Trigonal MoTi2Se3Te3 from first principles

This crystal was modelled from MoPt2Se3Te3 (P3m1; itself made from PtSe2 by substitution) by replacing Pt by W, then replacing W by Ti.

Structure relaxed by r2SCAN+rVV10 in the program VASP. Also run on that structure: the hybrid HSE06 (VASP) and SG4 (VASP). Relaxed separately: rev-vdW-DF2 (VASP).

Computing times, on virtual CPUs of a shared Intel Xeon server
Method | k-points | One run
r2SCAN+rVV10 (VASP) | 11×11×2 | not given
rev-vdW-DF2 (VASP) | 11×11×2 | not given
SG4 (VASP) | 11×11×2 | not given
HSE06 (VASP) | 10×10×2 | not given
PBEsol+DMFT (w2dynamics) | 10×10×2 | 17 min on 8 CPUs
One run is the wall time to compute the 9-atom cell from scratch, at fixed geometry with those k-points, plus any analysis of its bands, orbitals and charges, which differs between methods. HSE06 (VASP) takes its exact exchange from every second k-point along each axis. DMFT's k-points and times are for primitive cells, which can have fewer atoms, and one run covers its bands and all the iterations of its loop.

A machine-learned potential finds that this structure, once disturbed, distorts and gains at least 50 meV per atom. HSE06 tends to make a metal's bands too wide and its moments too large, so a GGA is often nearer to measurement. SG4 is a GGA for solids, built on the semiclassical atom's expansion to fourth order. The density of states is a broadened average over interpolated bands, and can be 20% or more from the value at the Fermi level itself.

The crystal is trigonal (P3m1). Its primitive cell in POSCAR format:
MoTi2Se3Te3
1.0
3.5805 0 0
-1.7902 3.1008 0
0 0 19.6077
Se Mo Te Ti
3 1 3 2
Direct
0.6667 0.3333 0.5956
0.6667 0.3333 0.9038
0.3333 0.6667 0.7497
0 0 0.343
0.6667 0.3333 0.2511
0.3333 0.6667 0.0716
0.3333 0.6667 0.435
0 0 0.9773
0 0 0.6729

Method | Formation energy (eV/atom) | Volume per atom (Å³) | Density of states at E_F (states/eV per atom)
r2SCAN+rVV10 | −0.834 | 24.19 | 0.36
HSE06 | n/a | n/a | 0.23
rev-vdW-DF2 | −0.728 | 23.63 | 0.44
SG4 | n/a | n/a | 0.43

It has no band gap in r2SCAN+rVV10, and the states at the Fermi level are mainly Ti d and Mo d. It has none in HSE06 either. Dynamical mean-field theory (PBEsol+DMFT in w2dynamics; U = 3.2 eV and J = 0.53 eV on Mo d; U = 3.7 eV and J = 0.57 eV on Ti d; a static U of 3 eV on Se p and 2 eV on Te p) describes the paramagnet at 600 K. Such results depend on U and J, and some true Mott insulators stay metals. The paramagnet is a Fermi liquid. It has a mass enhancement of 1.1 and no large unscreened d moment.